Relaxed structures: GeScSbTe4

In GeScSbTe4, every Sb atom was replaced by Ga or In. Each began in the structure of GeScSbTe4, and the atoms and the lattice relaxed within its symmetry.

GeScGaTe4 (I-4m2), held on the lattice of GeScSbTe4, relaxed in PBE (VASP):
{"group": "I-4m2", "cell": {"a": 6.025, "c": 12.024}, "sites": [["Ga", "2b", 0, 0, 0.5], ["Ge", "2a", 0, 0, 0], ["Sc", "2d", 0, 0.5, 0.75], ["Te", "4e", 0, 0, 0.2495], ["Te", "4f", 0, 0.5, 0.5069]]}
